Relaxed structures: ScAlN2

Films of ScAlN2 with (010) faces were cut to different thicknesses. Each has the bulk's composition, and bare surfaces. The in-plane lattice was held at the bulk's, and all atoms relaxed.

ScAlN2 (Pmmn), relaxed in PBEsol (VASP):
{"group": "Pmmn", "origin": 2, "cell": {"a": 3.004, "b": 4.361, "c": 5.995}, "sites": [["Al", "2a", 0.25, 0.25, 0.6224], ["N", "2b", 0.25, 0.75, 0.1389], ["N", "2b", 0.25, 0.75, 0.6049], ["Sc", "2a", 0.25, 0.25, 0.1344]]}

The (010) surface of ScAlN2 (Pmmn), 4.4 Å film, relaxed in PBEsol (VASP):
8
Lattice="5.9947 0 0 0 3.0037 0 0 0 15.1807" pbc="T T F"
N 3.629 0 6.492
Sc 5.227 1.502 6.47
N 0.842 0 6.555
Al 2.247 1.502 6.677
Al 3.748 0 8.503
N 5.153 1.502 8.625
Sc 0.767 0 8.71
N 2.365 1.502 8.689

The (010) surface of ScAlN2 (Pmmn), 6.5 Å film, relaxed in PBEsol (VASP):
12
Lattice="5.9947 0 0 0 3.0037 0 0 0 17.3614" pbc="T T F"
N 0.834 0 6.502
Sc 5.213 1.502 6.481
N 3.632 0 6.562
Al 2.256 1.502 6.676
Sc 0.764 0 8.681
Al 3.747 0 8.681
N 2.347 1.502 8.681
N 5.162 1.502 8.681
Al 2.256 1.502 10.685
N 3.632 0 10.799
N 0.834 0 10.859
Sc 5.213 1.502 10.88

The (010) surface of ScAlN2 (Pmmn), 8.7 Å film, relaxed in PBEsol (VASP):
16
Lattice="5.9947 0 0 0 3.0037 0 0 0 19.5421" pbc="T T F"
N 0.85 0 6.518
Sc 5.229 1.502 6.486
N 3.638 0 6.574
Al 2.268 1.502 6.688
N 5.175 1.502 8.65
Sc 0.794 0 8.69
Al 3.745 0 8.675
N 2.359 1.502 8.725
N 3.636 0 10.817
N 0.82 0 10.892
Al 2.25 1.502 10.867
Sc 5.201 1.502 10.852
Al 3.727 0 12.854
N 2.357 1.502 12.968
N 5.144 1.502 13.025
Sc 0.766 0 13.056

The (010) surface of ScAlN2 (Pmmn), 10.9 Å film, relaxed in PBEsol (VASP):
20
Lattice="5.9947 0 0 0 3.0037 0 0 0 21.7228" pbc="T T F"
N 0.843 0 6.515
Sc 5.222 1.502 6.486
N 3.63 0 6.573
Al 2.261 1.502 6.687
Sc 0.784 0 8.693
Al 3.739 0 8.669
N 2.357 1.502 8.729
N 5.162 1.502 8.655
N 0.809 0 10.861
N 3.627 0 10.861
Al 2.259 1.502 10.861
Sc 5.174 1.502 10.861
Sc 0.784 0 13.029
N 2.357 1.502 12.994
Al 3.739 0 13.054
N 5.162 1.502 13.067
Al 2.261 1.502 15.036
N 3.63 0 15.15
N 0.843 0 15.207
Sc 5.222 1.502 15.236
